Relaxed structures: Pb2SSe

Biaxial strain was applied to Pb2SSe in the (11-20) plane. Positive strain is tensile. Indices refer to the conventional cell of the ordered crystal (R-3m). On the cubic axes of the simpler crystal in which S and Se aren't told apart, (11-20) is of the type {110}. The atoms and the rest of the lattice relaxed, so that the only stress is the imposed one.

Pb2SSe (R-3m), +1% biaxial strain in the (11-20) plane, relaxed in PBE (VASP):
{"group": "C2/m", "cell": {"a": 7.56, "b": 4.29, "c": 7.561, "beta": 109.47}, "sites": [["Pb", "4i", 0.2463, 0, 0.7406], ["S", "2d", 0, 0.5, 0.5], ["Se", "2a", 0, 0, 0]]}

Pb2SSe (R-3m), +2% biaxial strain in the (11-20) plane, relaxed in PBE (VASP):
{"group": "C2/m", "cell": {"a": 7.635, "b": 4.259, "c": 7.636, "beta": 109.47}, "sites": [["Pb", "4i", 0.2456, 0, 0.7407], ["S", "2d", 0, 0.5, 0.5], ["Se", "2a", 0, 0, 0]]}

Pb2SSe (R-3m), +3% biaxial strain in the (11-20) plane, relaxed in PBE (VASP):
{"group": "C2/m", "cell": {"a": 7.71, "b": 4.23, "c": 7.71, "beta": 109.47}, "sites": [["Pb", "4i", 0.2445, 0, 0.7409], ["S", "2d", 0, 0.5, 0.5], ["Se", "2a", 0, 0, 0]]}

Pb2SSe (R-3m), +3% biaxial strain in the (11-20) plane, other dimensions held, relaxed in PBE (VASP):
{"group": "C2/m", "cell": {"a": 7.71, "b": 4.321, "c": 7.71, "beta": 109.47}, "sites": [["Pb", "4i", 0.2455, 0, 0.7409], ["S", "2d", 0, 0.5, 0.5], ["Se", "2a", 0, 0, 0]]}
